Relaxed structures: AlCu

Films of AlCu with (100) faces were cut to different thicknesses. Each has the bulk's composition, and bare surfaces. The in-plane lattice was held at the bulk's, and all atoms relaxed.

The (100) surface of AlCu (C2/m), 5.9 Å film, relaxed in PBEsol (Quantum ESPRESSO):
12
Lattice="6.8354 0 0 0 4.0605 0 0 0 17.9148" pbc="T T F"
Al 5.051 0 6.623
Cu 3.656 2.03 6.814
Al 2.483 0 7.562
Cu 1.284 2.03 7.831
Al 5.663 2.03 8.218
Cu 0.07 0 8.515
Cu 3.317 2.03 9.4
Al 4.559 0 9.696
Cu 2.103 0 10.084
Al 0.904 2.03 10.353
Cu 6.566 0 11.1
Al 5.171 2.03 11.292

The (100) surface of AlCu (C2/m), 10.8 Å film, relaxed in PBEsol (Quantum ESPRESSO):
22
Lattice="6.8354 0 0 0 4.0605 0 0 0 22.8295" pbc="T T F"
Al 5.093 0 6.63
Cu 3.669 2.03 6.707
Al 2.491 0 7.636
Cu 1.202 2.03 7.677
Al 5.62 2.03 8.221
Cu 0.096 0 8.657
Cu 3.29 2.03 9.097
Al 4.734 0 9.909
Al 0.766 2.03 10.205
Cu 2.231 0 10.294
Cu 6.815 0 11.415
Al 3.397 2.03 11.415
Cu 4.563 0 12.535
Al 6.029 2.03 12.625
Al 2.06 0 12.92
Cu 3.504 2.03 13.732
Cu 6.698 0 14.172
Al 1.174 2.03 14.609
Al 4.303 0 15.193
Cu 5.592 2.03 15.152
Cu 3.125 2.03 16.122
Al 1.701 0 16.2

The (100) surface of AlCu (C2/m), 15.7 Å film, relaxed in PBEsol (Quantum ESPRESSO):
32
Lattice="6.8354 0 0 0 4.0605 0 0 0 27.7443" pbc="T T F"
Al 5.084 0 6.69
Cu 3.673 2.03 6.726
Al 2.481 0 7.654
Cu 1.193 2.03 7.686
Al 5.618 2.03 8.247
Cu 0.097 0 8.694
Cu 3.282 2.03 9.112
Al 4.715 0 9.901
Al 0.782 2.03 10.215
Cu 2.244 0 10.326
Cu 6.801 0 11.39
Al 3.394 2.03 11.437
Cu 4.526 0 12.518
Al 6.03 2.03 12.609
Al 2.056 0 12.938
Cu 3.516 2.03 13.792
Cu 6.685 0 13.953
Al 1.31 2.03 14.806
Al 4.171 0 15.135
Cu 5.675 2.03 15.227
Al 6.808 0 16.308
Cu 3.4 2.03 16.354
Cu 1.123 2.03 17.418
Al 2.584 0 17.53
Al 5.486 2.03 17.843
Cu 0.084 0 18.633
Cu 3.269 2.03 19.05
Al 4.584 0 19.498
Cu 2.173 0 20.059
Al 0.885 2.03 20.09
Cu 6.529 0 21.019
Al 5.118 2.03 21.054
